Relaxed structures: Sr3Ni4Cu4

In Sr3Ni4Cu4, one Cu atom in 12 was replaced by Co, Cd or Au. All runs used one cell of 33 atoms, in which the atoms and the lattice relaxed.

Co substituting for Cu in Sr3Ni4Cu4 (I-42m), 1 in 12, spin-polarized, relaxed in r2SCAN:
33
Lattice="0.0311 -0.033 7.3921 -7.3921 -0.033 -0.0311 -3.7301 -11.1154 3.7301" pbc="T T T"
Sr -3.722 -0.021 -0.004
Ni -6.562 -0.873 0.844
Cu -1.481 -1.466 1.481
Cu -2.235 -5.185 2.235
Cu -5.171 -2.263 2.23
Ni -4.552 -4.585 2.835
Ni -2.846 -2.878 2.846
Sr -7.424 -7.429 3.652
Sr -3.716 -7.41 3.716
Sr -7.392 -3.743 3.676
Sr -3.694 -0.058 3.694
Sr 0.004 -0.021 3.722
Ni -4.548 -2.884 4.548
Ni -4.625 -10.233 4.625
Ni -2.835 -4.585 4.552
Cu -9.674 -9.677 5.184
Cu -5.156 -5.184 5.156
Cu -2.23 -2.263 5.171
Co -5.939 -8.89 5.939
Cu -8.836 -5.994 5.908
Cu -5.926 -1.516 5.926
Ni -8.202 -8.334 6.505
Ni -6.496 -6.625 6.496
Ni -0.844 -0.873 6.562
Sr -3.652 -7.429 7.424
Sr -7.379 -3.761 7.379
Sr -3.676 -3.743 7.392
Ni -6.505 -8.334 8.202
Ni -8.214 -6.617 8.214
Cu -5.908 -5.994 8.836
Cu -8.85 -8.935 8.85
Cu -5.184 -9.677 9.674
Ni -10.256 -10.311 10.256

Co substituting for Cu in Sr3Ni4Cu4 (I-42m), 1 in 12, spin-polarized, relaxed in PBEsol:
33
Lattice="0.0312 -0.0316 7.3292 -7.3292 -0.0316 -0.0312 -3.6964 -11.0227 3.6964" pbc="T T T"
Ni -6.508 -0.866 0.844
Cu -1.473 -1.447 1.473
Cu -2.211 -5.143 2.211
Cu -5.128 -2.24 2.21
Ni -4.518 -4.549 2.807
Ni -2.82 -2.848 2.82
Sr -7.333 -7.376 3.626
Sr -7.331 -3.71 3.64
Sr -7.391 -11.029 3.71
Sr -3.68 -7.344 3.68
Sr -3.659 -0.049 3.659
Ni -2.807 -4.549 4.518
Ni -4.513 -2.854 4.513
Ni -4.585 -10.138 4.585
Cu -9.601 -9.589 5.142
Cu -5.116 -5.138 5.116
Cu -2.21 -2.24 5.128
Cu -8.753 -5.946 5.849
Co -5.893 -8.823 5.893
Cu -5.874 -1.498 5.874
Ni -8.129 -8.276 6.437
Ni -6.432 -6.586 6.432
Ni -0.844 -0.866 6.508
Sr -3.626 -7.376 7.333
Sr -7.313 -3.732 7.313
Sr -3.64 -3.71 7.331
Sr -3.71 -11.029 7.391
Ni -6.437 -8.276 8.129
Ni -8.143 -6.561 8.143
Cu -8.774 -8.855 8.774
Cu -5.849 -5.946 8.753
Cu -5.142 -9.589 9.601
Ni -10.163 -10.217 10.163

Cd substituting for Cu in Sr3Ni4Cu4 (I-42m), 1 in 12, relaxed in r2SCAN:
33
Lattice="-0.0308 0.0285 7.432 -7.432 0.0285 0.0308 -3.6886 -11.1167 3.6886" pbc="T T T"
Ni -6.538 -0.858 0.854
Cu -1.454 -1.476 1.454
Cu -2.245 -5.143 2.245
Cu -5.177 -2.239 2.249
Ni -4.565 -4.547 2.864
Ni -2.861 -2.833 2.861
Sr -3.701 -7.409 3.701
Sr -7.51 -7.294 3.694
Sr -7.426 -3.652 3.746
Sr -7.429 0.018 3.725
Sr -3.809 -0.031 3.809
Ni -4.472 -10.322 4.472
Ni -2.864 -4.547 4.565
Ni -4.578 -2.848 4.578
Cu -9.618 -9.636 5.163
Cu -5.182 -5.175 5.182
Cu -2.249 -2.239 5.177
Cd -5.932 -8.888 5.932
Cu -8.923 -5.878 5.987
Cu -5.967 -1.45 5.967
Ni -0.854 -0.858 6.538
Ni -8.356 -8.188 6.615
Ni -6.617 -6.458 6.617
Sr -3.746 -3.652 7.426
Sr -3.725 0.018 7.429
Sr -3.694 -7.294 7.51
Sr -7.46 -3.649 7.46
Ni -8.316 -6.481 8.316
Ni -6.615 -8.188 8.356
Cu -8.909 -8.828 8.909
Cu -5.987 -5.878 8.923
Cu -5.163 -9.636 9.618
Ni -10.258 -10.239 10.258

Cd substituting for Cu in Sr3Ni4Cu4 (I-42m), 1 in 12, relaxed in PBEsol:
33
Lattice="-0.0319 0.0299 7.3765 -7.3765 0.0299 0.0319 -3.6593 -11.0332 3.6593" pbc="T T T"
Ni -6.486 -0.852 0.851
Cu -1.442 -1.466 1.442
Cu -2.226 -5.104 2.226
Cu -5.139 -2.22 2.232
Ni -4.532 -4.514 2.84
Ni -2.837 -2.806 2.837
Sr -3.671 -7.355 3.671
Sr -7.454 -7.237 3.67
Sr -7.371 -3.624 3.719
Sr -7.37 0.017 3.695
Sr -3.781 -0.026 3.781
Ni -4.44 -10.239 4.44
Ni -2.84 -4.514 4.532
Ni -4.547 -2.822 4.547
Cu -9.537 -9.563 5.121
Cu -5.143 -5.139 5.143
Cu -2.232 -2.22 5.139
Cd -5.887 -8.822 5.887
Cu -8.859 -5.83 5.945
Cu -5.922 -1.44 5.922
Ni -0.851 -0.852 6.486
Ni -8.298 -8.125 6.565
Ni -6.566 -6.405 6.566
Sr -7.405 -3.619 7.405
Sr -3.719 -3.624 7.371
Sr -3.695 0.017 7.37
Sr -3.67 -7.237 7.454
Ni -6.565 -8.125 8.298
Ni -8.259 -6.426 8.259
Cu -8.846 -8.757 8.846
Cu -5.945 -5.83 8.859
Cu -5.121 -9.563 9.537
Ni -10.178 -10.159 10.178

Au substituting for Cu in Sr3Ni4Cu4 (I-42m), 1 in 12, relaxed in r2SCAN:
33
Lattice="-0.0441 0.0421 7.4152 -7.4152 0.0421 0.0441 -3.6664 -11.0821 3.6664" pbc="T T T"
Ni -6.513 -0.846 0.856
Cu -1.433 -1.496 1.433
Cu -2.248 -5.143 2.248
Cu -5.157 -2.213 2.247
Ni -4.561 -4.521 2.864
Ni -2.85 -2.814 2.85
Sr -7.335 -11.051 3.694
Sr -3.73 -7.389 3.73
Sr -7.464 -7.305 3.726
Sr -7.416 -3.626 3.73
Sr -3.768 0.031 3.768
Ni -4.454 -10.297 4.454
Ni -2.864 -4.521 4.561
Ni -4.566 -2.806 4.566
Cu -9.591 -9.594 5.146
Cu -5.183 -5.112 5.183
Cu -2.247 -2.213 5.157
Au -5.893 -8.861 5.893
Cu -5.948 -1.404 5.948
Cu -8.914 -5.852 5.987
Ni -0.856 -0.846 6.513
Ni -8.331 -8.153 6.601
Ni -6.604 -6.427 6.604
Sr -3.694 -11.051 7.335
Sr -7.432 -3.623 7.432
Sr -3.73 -3.626 7.416
Sr -3.726 -7.305 7.464
Ni -6.601 -8.153 8.331
Ni -8.31 -6.438 8.31
Cu -8.893 -8.772 8.893
Cu -5.987 -5.852 8.914
Cu -5.146 -9.594 9.591
Ni -10.235 -10.175 10.235

Au substituting for Cu in Sr3Ni4Cu4 (I-42m), 1 in 12, relaxed in PBEsol:
33
Lattice="-0.0414 0.0399 7.3611 -7.3611 0.0399 0.0414 -3.6414 -11.0024 3.6414" pbc="T T T"
Ni -6.464 -0.844 0.85
Cu -1.423 -1.486 1.423
Cu -2.23 -5.107 2.23
Cu -5.121 -2.198 2.23
Ni -4.53 -4.493 2.839
Ni -2.826 -2.793 2.826
Sr -7.282 -10.973 3.668
Sr -7.409 -7.253 3.698
Sr -3.702 -7.338 3.702
Sr -7.362 -3.603 3.702
Sr -3.74 0.029 3.74
Ni -4.428 -10.217 4.428
Ni -2.839 -4.493 4.53
Ni -4.535 -2.786 4.535
Cu -9.52 -9.527 5.108
Cu -5.145 -5.08 5.145
Cu -2.23 -2.198 5.121
Au -5.855 -8.796 5.855
Cu -8.848 -5.811 5.942
Cu -5.902 -1.399 5.902
Ni -8.272 -8.101 6.548
Ni -0.85 -0.844 6.464
Ni -6.551 -6.382 6.551
Sr -3.668 -10.973 7.282
Sr -3.698 -7.253 7.409
Sr -7.376 -3.599 7.376
Sr -3.702 -3.603 7.362
Ni -6.548 -8.101 8.272
Ni -8.251 -6.392 8.251
Cu -8.829 -8.709 8.829
Cu -5.942 -5.811 8.848
Cu -5.108 -9.527 9.52
Ni -10.157 -10.104 10.157
